ZnCPN (Fdd2)

ZnCPN was built from ZnCN2 (I-42d) by replacing 50% of the N by P in an ordered pattern.

How was it computed?
We optimised the atoms and lattice with plane-wave HSE06 in VASP, keeping the symmetry. For comparison we relaxed it with r2SCAN (VASP) and the machine-learned potential PET-OMAD-S.

Computing times, on virtual CPUs of a shared Intel Xeon server
Method | k-points | One run
HSE06 (VASP) | 3×3×3 | 11 min on 16 CPUs
r2SCAN (VASP) | 6×6×6 | 4.7 min on 16 CPUs
OFR2 (VASP) | 6×6×6 | 8.1 min on 8 CPUs
PET-OMAD-S | n/a | under 1 s on 1 CPU
One run is the wall time to compute the 16-atom cell from scratch, at fixed geometry with those k-points, plus any analysis of its bands, orbitals and charges, which differs between methods. Semilocal runs correct the energies, forces and stresses of HSE06 (VASP) for a coarse k-mesh, and a single run's time leaves them out.

The cell's proportions changed by 26% as it relaxed. A machine-learned potential finds that this structure, once disturbed, distorts and gains at least 92 meV per atom. The formation energy's elemental references include diamond-cubic C and orthorhombic P. The HSE06 k-mesh is coarse, which can put its gap about 0.1 eV off.

Where are the atoms?
{"space_group": "Fdd2 (No. 43)", "abc_angstrom": [12.715, 16.1, 5.825], "angles": [90, 90, 90], "sites": [["C", "16b", 0.0936, 0.3354, 0.1011], ["N", "16b", 0.1781, 0.1148, 0.6684], ["P", "16b", 0.1324, 0.0437, 0.1076], ["Zn", "16b", 0.0999, 0.1487, 0.3729]]}

Zn has 2 N at 2.06 to 2.21 and 2 P at 2.33 to 2.35 Å.

What does the calculation predict?
Property | HSE06 | r2SCAN | PET-OMAD-S
Band gap (eV) | 2.64 | 2.00 | n/a
Formation energy (eV/atom) | 0.193 | 0.125 | 0.252
Volume per atom (Å³) | 18.63 | 17.99 | 17.71
Harmonic-mean electron mass (m_e) | n/a | 0.650 | n/a
Harmonic-mean hole mass (m_e) | n/a | 1.50 | n/a

What is known of its stability?
At 0 K, PET-OMAD-S finds it unstable, with imaginary vibration at the zone centre (down to 43i cm⁻¹). In HSE06 it is unstable against its elements.